Relaxed structures: HfZrTa2Ge2

One point defect at a time was put into HfZrTa2Ge2: Zr vacancy; Zr-on-Ta antisite. The perfect cell has 30 atoms. Its lattice was held, and the atoms relaxed.

A neutral Zr vacancy in HfZrTa2Ge2 (I4mm), 30-atom cell, relaxed in r2SCAN:
{"group": "I4", "cell": {"a": 8.641, "c": 14.812}, "sites": [["Ge", "2a", 0, 0, 0.2121], ["Ge", "2a", 0, 0, 0.9391], ["Ge", "8c", 0.0989, 0.7045, 0.7126], ["Ge", "8c", 0.1011, 0.7004, 0.4415], ["Hf", "2a", 0, 0, 0.4015], ["Hf", "8c", 0.0996, 0.6979, 0.9003], ["Ta", "4b", 0, 0.5, 0.0765], ["Ta", "8c", 0.1, 0.2, 0.5766], ["Ta", "8c", 0.1003, 0.1994, 0.077], ["Zr", "8c", 0.099, 0.6997, 0.2524]]}

A neutral Zr vacancy in HfZrTa2Ge2 (I4mm), 30-atom cell, relaxed in PBEsol:
{"group": "I4", "cell": {"a": 8.581, "c": 14.705}, "sites": [["Ge", "2a", 0, 0, 0.1381], ["Ge", "2a", 0, 0, 0.4123], ["Ge", "8c", 0.0984, 0.707, 0.9133], ["Ge", "8c", 0.1012, 0.7006, 0.641], ["Hf", "2a", 0, 0, 0.6008], ["Hf", "8c", 0.0996, 0.6971, 0.1004], ["Ta", "4b", 0, 0.5, 0.2767], ["Ta", "8c", 0.0995, 0.2, 0.7764], ["Ta", "8c", 0.1006, 0.1996, 0.277], ["Zr", "8c", 0.098, 0.6995, 0.4525]]}

A neutral Zr-on-Ta antisite in HfZrTa2Ge2 (I4mm), 30-atom cell, relaxed in r2SCAN:
30
Lattice="-7.7292 -3.8646 0 3.8646 -7.7292 0 -1.9323 -5.7969 7.4058" pbc="T T T"
Hf -3.87 -11.585 0.008
Hf -3.871 -7.74 0.001
Hf 0.005 -7.737 0.008
Hf -3.858 -3.853 0.001
Ge -1.932 -9.661 0.617
Ge -5.819 -5.792 0.606
Ge -1.91 -5.802 0.606
Ge 1.926 -5.802 0.616
Ge -1.926 -1.927 0.616
Ta -1.97 -11.561 2.61
Ta 0.016 -9.685 2.611
Ta -3.88 -9.638 2.611
Ta -1.894 -7.762 2.61
Ta -5.852 -7.744 2.61
Ta 1.932 -7.729 2.612
Ta -7.729 -5.777 2.612
Zr -3.865 -5.797 2.613
Ta 0 -5.817 2.612
Ta -1.877 -3.85 2.61
Ge -5.791 -13.522 4.618
Ge -1.955 -13.521 4.63
Ge -5.803 -9.665 4.618
Ge -1.932 -9.661 4.616
Ge -1.91 -5.802 4.63
Zr -3.87 -11.585 5.236
Zr 0.006 -11.585 5.244
Zr -7.729 -7.729 5.248
Zr -3.87 -7.738 5.244
Zr 0.005 -7.737 5.236
Hf -1.932 -9.661 7.403

A neutral Zr-on-Ta antisite in HfZrTa2Ge2 (I4mm), 30-atom cell, relaxed in PBEsol:
30
Lattice="-7.6747 -3.8374 0 3.8374 -7.6747 0 -1.9187 -5.7561 7.3524" pbc="T T T"
Hf -3.843 -11.504 0.005
Hf 0.006 -7.683 0.005
Ge -1.919 -9.593 0.609
Ge -5.777 -5.751 0.598
Ge -1.898 -5.761 0.598
Ge 1.912 -5.759 0.609
Ge -1.912 -1.916 0.609
Ta -1.953 -11.484 2.592
Ta -3.852 -9.571 2.593
Ta 0.014 -9.616 2.593
Ta -5.805 -7.686 2.593
Ta -1.884 -7.703 2.592
Ta 1.919 -7.675 2.594
Zr -3.837 -5.756 2.595
Ta -0.002 -5.774 2.594
Ta -7.673 -5.738 2.594
Ta -1.869 -3.826 2.593
Ge -5.75 -13.428 4.588
Ge -1.94 -13.426 4.6
Ge -5.762 -9.596 4.588
Ge -1.919 -9.593 4.587
Ge -1.898 -5.761 4.6
Zr -3.843 -11.504 5.199
Zr 0.005 -11.505 5.208
Zr -7.675 -7.675 5.211
Zr -3.842 -7.682 5.208
Zr 0.005 -7.683 5.199
Hf -5.762 -13.44 7.35
Hf -5.75 -9.584 7.35
Hf -1.919 -9.593 7.345
